Orthorhombic RbFeZrF7 from first principles

The starting structure is that of RbMnZrF7 (Cmcm), with Mn replaced by Fe.

VASP relaxed the atoms and the lattice in PBE+U, with PBE PAW potentials (F, Fe_pv, Rb_sv, Zr_sv), a 520 eV cutoff, Gaussian smearing of 0.05 eV, U = 5.3 eV on Fe d and 4×4×3 k-points along the computed cell's own vectors. r2SCAN was run once at that geometry, with no U, from the same starting spins. The spins are collinear and spin–orbit coupling is left out, so no moment has an orbital part. An atom's moment is the part within a sphere round it, so the atoms' moments needn't add up to the cell's. In a test, such moments on V to Ni lay typically 0.2 to 0.4 μB from measured ordered moments. In a test, a search of spin orders like the one below ended with antiparallel spins for three in four known antiferromagnets, and with parallel ones for seven in eight ferromagnets.

Computing times, on virtual CPUs of a shared server
Method | k-points | Work | Runs | Total CPU time
PBE+U (VASP) | 4×4×3 | 1 cell of 20 atoms, relaxed | 4 | 1.7 h
r2SCAN (VASP) | 4×4×3 | 1 cell of 20 atoms, fixed geometry | 1 | 61 min
A total includes any relaxation, mostly from another method's geometry, and further runs for band edges, spin states, other properties or references, whose cells and meshes can differ.

The PBE+U formation energy is against the pure elements, each relaxed by the same method but with no U on Fe. It includes the fitted corrections of Wang et al. (2021) that the Materials Project uses: −0.462 eV for each F and −2.256 eV for each Fe. In a test on known compounds, such values lay typically 0.05 eV per atom from measured enthalpies, and over 0.18 in one case of ten. It doesn't show whether the crystal is stable against other compounds.

The crystal is orthorhombic, Cmcm (No. 63), with a = 6.647 Å, b = 11.190 Å, c = 8.339 Å. These and the sites are of the conventional cell, and the computed one has 20 atoms.

Element | Site | Position | Spin moment in PBE+U (μB) | Spin moment in r2SCAN (μB)
F | 8g | 0.3041, 0.1409, 1/4 | 0.01 | 0.02
F | 8g | 0.1876, 0.3443, 1/4 | 0.02 | 0.03
F | 8f | 0, 0.1971, 0.0057 | 0.01 | 0.02
F | 4c | 0, 0.0044, 1/4 | 0.01 | 0.02
Fe | 4c | 0, 0.1922, 3/4 | 3.80 | 3.73
Rb | 4b | 0, 1/2, 0 | 0.00 | 0.00
Zr | 4c | 0, 0.1876, 1/4 | 0.01 | 0.01

Net spin moment of the 20-atom cell: PBE+U gives 8.00 μB, r2SCAN gives 8.00 μB
Formation energy: PBE+U gives −3.500 eV/atom
Volume: PBE+U gives 15.51 Å³ per atom

In PBE+U the state given has parallel spins, and a gap at the computed k-points. Its spins started with sizes of 5 μB on Fe. The crystal was first relaxed from a start with parallel spins, and one other pattern of signs was then tried at that geometry. The first state is the one given. The other had antiparallel spins that cancel, and lay within 1 meV per atom of Fe of it, above or below. So small a difference leaves the true order open. The relaxation kept the symmetry of the atoms and their starting spins. Any distortions of under 0.02 Å were then averaged out.